Relaxed structures: InGa2Sb3

In InGa2Sb3, every Sb atom was replaced by P or As. Each began in the structure of InGa2Sb3, and the atoms and the lattice relaxed within its symmetry.

InGa2Sb3 (Imm2), relaxed in PBEsol (VASP):
{"group": "Imm2", "cell": {"a": 4.417, "b": 13.251, "c": 6.251}, "sites": [["Ga", "4d", 0, 0.3313, 0], ["In", "2a", 0, 0, 0.001], ["Sb", "2b", 0, 0.5, 0.227], ["Sb", "4d", 0, 0.1739, 0.261]]}

InGa2P3 (Imm2), relaxed in PBEsol (VASP):
{"group": "Imm2", "cell": {"a": 3.939, "b": 11.831, "c": 5.593}, "sites": [["Ga", "4d", 0, 0.3309, 0.9997], ["In", "2a", 0, 0, 0.999], ["P", "2b", 0, 0.5, 0.7783], ["P", "4d", 0, 0.1753, 0.7367]]}

InGa2As3 (Imm2), relaxed in PBEsol (VASP):
{"group": "Imm2", "cell": {"a": 4.1, "b": 12.303, "c": 5.808}, "sites": [["As", "2b", 0, 0.5, 0.7764], ["As", "4d", 0, 0.1747, 0.7374], ["Ga", "4d", 0, 0.331, 0.9998], ["In", "2a", 0, 0, 0.9993]]}
